Relaxed structures: CsH2I

In CsH2I, one I atom in 8 was replaced by S, Cl or Te. All runs used one cell of 32 atoms, in which the atoms and the lattice relaxed.

S substituting for I in CsH2I (Pmmn), 1 in 8, spin-polarized, relaxed in r2SCAN (VASP):
{"group": "Imm2", "cell": {"a": 10.854, "b": 11.232, "c": 16.305}, "sites": [["Cs", "2a", 0, 0, 0.3801], ["Cs", "2a", 0, 0, 0.8911], ["Cs", "2b", 0, 0.5, 0.3752], ["Cs", "2b", 0, 0.5, 0.8756], ["Cs", "8e", 0.2425, 0.2415, 0.621], ["H", "4d", 0, 0.1559, 0.7147], ["H", "4d", 0, 0.1996, 0.7496], ["H", "4d", 0, 0.2018, 0.2281], ["H", "4d", 0, 0.2505, 0.2593], ["H", "8e", 0.2222, 0.0332, 0.7599], ["H", "8e", 0.2467, 0.0332, 0.2665], ["I", "2a", 0, 0, 0.1165], ["I", "2b", 0, 0.5, 0.1172], ["I", "2b", 0, 0.5, 0.6176], ["I", "8e", 0.2469, 0.248, 0.8851], ["S", "2a", 0, 0, 0.593]]}

S substituting for I in CsH2I (Pmmn), 1 in 8, spin-polarized, relaxed in PBEsol (GPAW):
{"group": "Imm2", "cell": {"a": 10.602, "b": 10.998, "c": 15.731}, "sites": [["Cs", "2a", 0, 0, 0.109], ["Cs", "2a", 0, 0, 0.6203], ["Cs", "2b", 0, 0.5, 0.126], ["Cs", "2b", 0, 0.5, 0.6266], ["Cs", "8e", 0.2419, 0.2406, 0.3778], ["H", "4d", 0, 0.1431, 0.2916], ["H", "4d", 0, 0.1885, 0.2531], ["H", "4d", 0, 0.1997, 0.774], ["H", "4d", 0, 0.2519, 0.7411], ["H", "8e", 0.2243, 0.035, 0.2364], ["H", "8e", 0.2476, 0.035, 0.7299], ["I", "2a", 0, 0, 0.8803], ["I", "2b", 0, 0.5, 0.3821], ["I", "2b", 0, 0.5, 0.8824], ["I", "8e", 0.2459, 0.2477, 0.1177], ["S", "2a", 0, 0, 0.4062]]}

Cl substituting for I in CsH2I (Pmmn), 1 in 8, relaxed in r2SCAN (VASP):
{"group": "Imm2", "cell": {"a": 10.829, "b": 11.204, "c": 16.314}, "sites": [["Cl", "2a", 0, 0, 0.5929], ["Cs", "2a", 0, 0, 0.3821], ["Cs", "2a", 0, 0, 0.8907], ["Cs", "2b", 0, 0.5, 0.3754], ["Cs", "2b", 0, 0.5, 0.875], ["Cs", "8e", 0.2404, 0.2394, 0.6211], ["H", "4d", 0, 0.1526, 0.7175], ["H", "4d", 0, 0.2015, 0.2279], ["H", "4d", 0, 0.2016, 0.7488], ["H", "4d", 0, 0.2547, 0.2556], ["H", "8e", 0.223, 0.0333, 0.76], ["H", "8e", 0.2462, 0.0333, 0.2667], ["I", "2a", 0, 0, 0.1163], ["I", "2b", 0, 0.5, 0.1164], ["I", "2b", 0, 0.5, 0.6178], ["I", "8e", 0.2472, 0.2478, 0.8857]]}

Cl substituting for I in CsH2I (Pmmn), 1 in 8, relaxed in PBEsol (GPAW):
{"group": "Imm2", "cell": {"a": 10.59, "b": 10.965, "c": 15.778}, "sites": [["Cl", "2a", 0, 0, 0.5959], ["Cs", "2a", 0, 0, 0.3824], ["Cs", "2a", 0, 0, 0.8856], ["Cs", "2b", 0, 0.5, 0.3743], ["Cs", "2b", 0, 0.5, 0.8739], ["Cs", "8e", 0.2417, 0.2405, 0.622], ["H", "4d", 0, 0.1528, 0.7138], ["H", "4d", 0, 0.195, 0.225], ["H", "4d", 0, 0.2046, 0.7472], ["H", "4d", 0, 0.2498, 0.2558], ["H", "8e", 0.2297, 0.0351, 0.7635], ["H", "8e", 0.2449, 0.0351, 0.2698], ["I", "2a", 0, 0, 0.1143], ["I", "2b", 0, 0.5, 0.1173], ["I", "2b", 0, 0.5, 0.6187], ["I", "8e", 0.2474, 0.248, 0.8832]]}

Te substituting for I in CsH2I (Pmmn), 1 in 8, spin-polarized, relaxed in r2SCAN (VASP):
{"group": "Imm2", "cell": {"a": 10.973, "b": 11.351, "c": 16.336}, "sites": [["Cs", "2a", 0, 0, 0.3658], ["Cs", "2a", 0, 0, 0.8826], ["Cs", "2b", 0, 0.5, 0.3771], ["Cs", "2b", 0, 0.5, 0.8794], ["Cs", "8e", 0.2494, 0.2496, 0.6216], ["H", "4d", 0, 0.1839, 0.7204], ["H", "4d", 0, 0.2014, 0.2248], ["H", "4d", 0, 0.2261, 0.7558], ["H", "4d", 0, 0.2496, 0.256], ["H", "8e", 0.2342, 0.0329, 0.7631], ["H", "8e", 0.2481, 0.4671, 0.7653], ["I", "2a", 0, 0, 0.1113], ["I", "2b", 0, 0.5, 0.1189], ["I", "2b", 0, 0.5, 0.617], ["I", "8e", 0.2489, 0.2495, 0.8846], ["Te", "2a", 0, 0, 0.595]]}

Te substituting for I in CsH2I (Pmmn), 1 in 8, spin-polarized, relaxed in PBEsol (GPAW):
{"group": "Imm2", "cell": {"a": 10.709, "b": 11.1, "c": 15.782}, "sites": [["Cs", "2a", 0, 0, 0.1189], ["Cs", "2a", 0, 0, 0.6354], ["Cs", "2b", 0, 0.5, 0.1217], ["Cs", "2b", 0, 0.5, 0.6236], ["Cs", "8e", 0.249, 0.2489, 0.3774], ["H", "4d", 0, 0.1743, 0.2839], ["H", "4d", 0, 0.1974, 0.7779], ["H", "4d", 0, 0.2194, 0.2459], ["H", "4d", 0, 0.2497, 0.7457], ["H", "8e", 0.2354, 0.0347, 0.2338], ["H", "8e", 0.2477, 0.4653, 0.2311], ["I", "2a", 0, 0, 0.8875], ["I", "2b", 0, 0.5, 0.3808], ["I", "2b", 0, 0.5, 0.8796], ["I", "8e", 0.2483, 0.2493, 0.1179], ["Te", "2a", 0, 0, 0.4052]]}
